Relaxed structures: Ga4Al3Sb7

In Ga4Al3Sb7, one Ga atom in 8 (site 2 of 2) was replaced by Zn, Ge or Cd. All runs used one cell of 28 atoms, in which the atoms and the lattice relaxed.

Ga4Al3Sb7 (R3), relaxed in SOGGA (VASP):
{"group": "R3", "cell": {"a": 11.442, "c": 10.594}, "sites": [["Al", "9b", 0.143, 0.7144, 0.8572], ["Ga", "3a", 0, 0, 0.8546], ["Ga", "9b", 0.0476, 0.2378, 0.5246], ["Sb", "3a", 0, 0, 0.1039], ["Sb", "9b", 0.0459, 0.2373, 0.7736], ["Sb", "9b", 0.1441, 0.7141, 0.1084]]}

Ga4Al3Sb7 (R3), relaxed in HSE06 (our DFT code):
{"group": "R3", "cell": {"a": 11.512, "c": 10.657}, "sites": [["Al", "9b", 0.1429, 0.7143, 0.8572], ["Ga", "3a", 0, 0, 0.8558], ["Ga", "9b", 0.0476, 0.2378, 0.5242], ["Sb", "3a", 0, 0, 0.1057], ["Sb", "9b", 0.0469, 0.2378, 0.7738], ["Sb", "9b", 0.1434, 0.7142, 0.1077]]}

Zn substituting for Ga (site 2 of 2) in Ga4Al3Sb7 (R3), 1 in 8, relaxed in r2SCAN (our DFT code):
{"group": "R3", "cell": {"a": 11.471, "c": 21.389}, "sites": [["Al", "9b", 0.0466, 0.2355, 0.5958], ["Al", "9b", 0.0501, 0.2391, 0.0954], ["Ga", "3a", 0, 0, 0.9275], ["Ga", "9b", 0.1408, 0.713, 0.4284], ["Ga", "9b", 0.1424, 0.7147, 0.9301], ["Sb", "3a", 0, 0, 0.0519], ["Sb", "3a", 0, 0, 0.5511], ["Sb", "9b", 0.0464, 0.2377, 0.7207], ["Sb", "9b", 0.0479, 0.2371, 0.2205], ["Sb", "9b", 0.1425, 0.7142, 0.5526], ["Sb", "9b", 0.1445, 0.7125, 0.0534], ["Zn", "3a", 0, 0, 0.4286]]}

Zn substituting for Ga (site 2 of 2) in Ga4Al3Sb7 (R3), 1 in 8, relaxed in PBEsol (our DFT code):
{"group": "R3", "cell": {"a": 11.424, "c": 21.32}, "sites": [["Al", "9b", 0.0465, 0.2354, 0.5959], ["Al", "9b", 0.0503, 0.2391, 0.0954], ["Ga", "3a", 0, 0, 0.9274], ["Ga", "9b", 0.1406, 0.713, 0.4284], ["Ga", "9b", 0.1422, 0.7147, 0.9302], ["Sb", "3a", 0, 0, 0.0517], ["Sb", "3a", 0, 0, 0.5505], ["Sb", "9b", 0.0463, 0.2376, 0.7208], ["Sb", "9b", 0.0478, 0.2369, 0.2205], ["Sb", "9b", 0.1424, 0.7142, 0.5526], ["Sb", "9b", 0.1451, 0.7122, 0.0535], ["Zn", "3a", 0, 0, 0.4285]]}

Zn substituting for Ga (site 2 of 2) in Ga4Al3Sb7 (R3), 1 in 8, relaxed in SOGGA (VASP):
{"group": "R3", "cell": {"a": 11.394, "c": 21.274}, "sites": [["Al", "9b", 0.0466, 0.2355, 0.596], ["Al", "9b", 0.0505, 0.2392, 0.0955], ["Ga", "3a", 0, 0, 0.9271], ["Ga", "9b", 0.1405, 0.7129, 0.4285], ["Ga", "9b", 0.1422, 0.7148, 0.9302], ["Sb", "3a", 0, 0, 0.0513], ["Sb", "3a", 0, 0, 0.55], ["Sb", "9b", 0.0462, 0.2372, 0.721], ["Sb", "9b", 0.0477, 0.2365, 0.2207], ["Sb", "9b", 0.1422, 0.7138, 0.5525], ["Sb", "9b", 0.145, 0.7117, 0.0535], ["Zn", "3a", 0, 0, 0.4282]]}

Ge substituting for Ga (site 2 of 2) in Ga4Al3Sb7 (R3), 1 in 8, relaxed in r2SCAN (our DFT code):
{"group": "R3", "cell": {"a": 11.552, "c": 21.364}, "sites": [["Al", "9b", 0.046, 0.2368, 0.0954], ["Al", "9b", 0.0484, 0.2397, 0.5954], ["Ga", "3a", 0, 0, 0.9278], ["Ga", "9b", 0.1434, 0.7143, 0.9283], ["Ga", "9b", 0.1443, 0.7138, 0.4289], ["Ge", "3a", 0, 0, 0.4278], ["Sb", "3a", 0, 0, 0.0526], ["Sb", "3a", 0, 0, 0.5554], ["Sb", "9b", 0.0472, 0.2373, 0.7205], ["Sb", "9b", 0.0477, 0.2375, 0.2207], ["Sb", "9b", 0.1382, 0.7146, 0.0529], ["Sb", "9b", 0.1421, 0.7128, 0.5535]]}

Ge substituting for Ga (site 2 of 2) in Ga4Al3Sb7 (R3), 1 in 8, relaxed in PBEsol (our DFT code):
{"group": "R3", "cell": {"a": 11.517, "c": 21.28}, "sites": [["Al", "9b", 0.0458, 0.2369, 0.0954], ["Al", "9b", 0.0486, 0.2399, 0.5952], ["Ga", "3a", 0, 0, 0.9278], ["Ga", "9b", 0.1436, 0.7142, 0.9282], ["Ga", "9b", 0.1447, 0.7143, 0.4292], ["Ge", "3a", 0, 0, 0.4275], ["Sb", "3a", 0, 0, 0.0525], ["Sb", "3a", 0, 0, 0.5547], ["Sb", "9b", 0.0476, 0.2374, 0.2207], ["Sb", "9b", 0.0476, 0.237, 0.7205], ["Sb", "9b", 0.1385, 0.7142, 0.053], ["Sb", "9b", 0.1419, 0.7123, 0.5538]]}

Ge substituting for Ga (site 2 of 2) in Ga4Al3Sb7 (R3), 1 in 8, relaxed in SOGGA (VASP):
{"group": "R3", "cell": {"a": 11.488, "c": 21.217}, "sites": [["Al", "9b", 0.0457, 0.2369, 0.0954], ["Al", "9b", 0.0487, 0.24, 0.5951], ["Ga", "3a", 0, 0, 0.9274], ["Ga", "9b", 0.1437, 0.7142, 0.9284], ["Ga", "9b", 0.1446, 0.7144, 0.4292], ["Ge", "3a", 0, 0, 0.4273], ["Sb", "3a", 0, 0, 0.0521], ["Sb", "3a", 0, 0, 0.5542], ["Sb", "9b", 0.0475, 0.2365, 0.7206], ["Sb", "9b", 0.0475, 0.2369, 0.2209], ["Sb", "9b", 0.1384, 0.7138, 0.0531], ["Sb", "9b", 0.1416, 0.7117, 0.5538]]}

Ge substituting for Ga (site 2 of 2) in Ga4Al3Sb7 (R3), 1 in 8, relaxed in HSE06 (our DFT code):
{"group": "R3", "cell": {"a": 11.544, "c": 21.382}, "sites": [["Al", "9b", 0.0462, 0.2368, 0.0956], ["Al", "9b", 0.0484, 0.2397, 0.5956], ["Ga", "3a", 0, 0, 0.928], ["Ga", "9b", 0.1433, 0.7145, 0.9281], ["Ga", "9b", 0.1442, 0.7141, 0.4287], ["Ge", "3a", 0, 0, 0.4282], ["Sb", "3a", 0, 0, 0.0528], ["Sb", "3a", 0, 0, 0.5559], ["Sb", "9b", 0.0476, 0.238, 0.7204], ["Sb", "9b", 0.0479, 0.2378, 0.2206], ["Sb", "9b", 0.1387, 0.7149, 0.0527], ["Sb", "9b", 0.1424, 0.7133, 0.5533]]}

Cd substituting for Ga (site 2 of 2) in Ga4Al3Sb7 (R3), 1 in 8, relaxed in r2SCAN (our DFT code):
{"group": "R3", "cell": {"a": 11.528, "c": 21.488}, "sites": [["Al", "9b", 0.0472, 0.2378, 0.5968], ["Al", "9b", 0.0482, 0.2366, 0.0961], ["Cd", "3a", 0, 0, 0.4291], ["Ga", "3a", 0, 0, 0.9271], ["Ga", "9b", 0.1413, 0.7156, 0.9287], ["Ga", "9b", 0.1416, 0.7108, 0.4279], ["Sb", "3a", 0, 0, 0.0517], ["Sb", "3a", 0, 0, 0.5579], ["Sb", "9b", 0.0448, 0.2384, 0.7211], ["Sb", "9b", 0.0484, 0.2372, 0.2209], ["Sb", "9b", 0.1354, 0.7153, 0.0514], ["Sb", "9b", 0.1436, 0.715, 0.5517]]}

Cd substituting for Ga (site 2 of 2) in Ga4Al3Sb7 (R3), 1 in 8, relaxed in PBEsol (our DFT code):
{"group": "R3", "cell": {"a": 11.478, "c": 21.415}, "sites": [["Al", "9b", 0.0474, 0.238, 0.5968], ["Al", "9b", 0.0483, 0.2365, 0.0963], ["Cd", "3a", 0, 0, 0.4291], ["Ga", "3a", 0, 0, 0.927], ["Ga", "9b", 0.1413, 0.7157, 0.9289], ["Ga", "9b", 0.1414, 0.7108, 0.4278], ["Sb", "3a", 0, 0, 0.0515], ["Sb", "3a", 0, 0, 0.5572], ["Sb", "9b", 0.0448, 0.2382, 0.7212], ["Sb", "9b", 0.0484, 0.237, 0.221], ["Sb", "9b", 0.1362, 0.7151, 0.0515], ["Sb", "9b", 0.1435, 0.7148, 0.5516]]}

Cd substituting for Ga (site 2 of 2) in Ga4Al3Sb7 (R3), 1 in 8, relaxed in SOGGA (VASP):
{"group": "R3", "cell": {"a": 11.447, "c": 21.367}, "sites": [["Al", "9b", 0.0476, 0.2383, 0.5968], ["Al", "9b", 0.0483, 0.2365, 0.0964], ["Cd", "3a", 0, 0, 0.4289], ["Ga", "3a", 0, 0, 0.9267], ["Ga", "9b", 0.1413, 0.7106, 0.4278], ["Ga", "9b", 0.1413, 0.7159, 0.9289], ["Sb", "3a", 0, 0, 0.051], ["Sb", "3a", 0, 0, 0.5569], ["Sb", "9b", 0.0446, 0.2379, 0.7213], ["Sb", "9b", 0.0484, 0.2366, 0.2213], ["Sb", "9b", 0.1361, 0.7148, 0.0515], ["Sb", "9b", 0.1433, 0.7143, 0.5515]]}
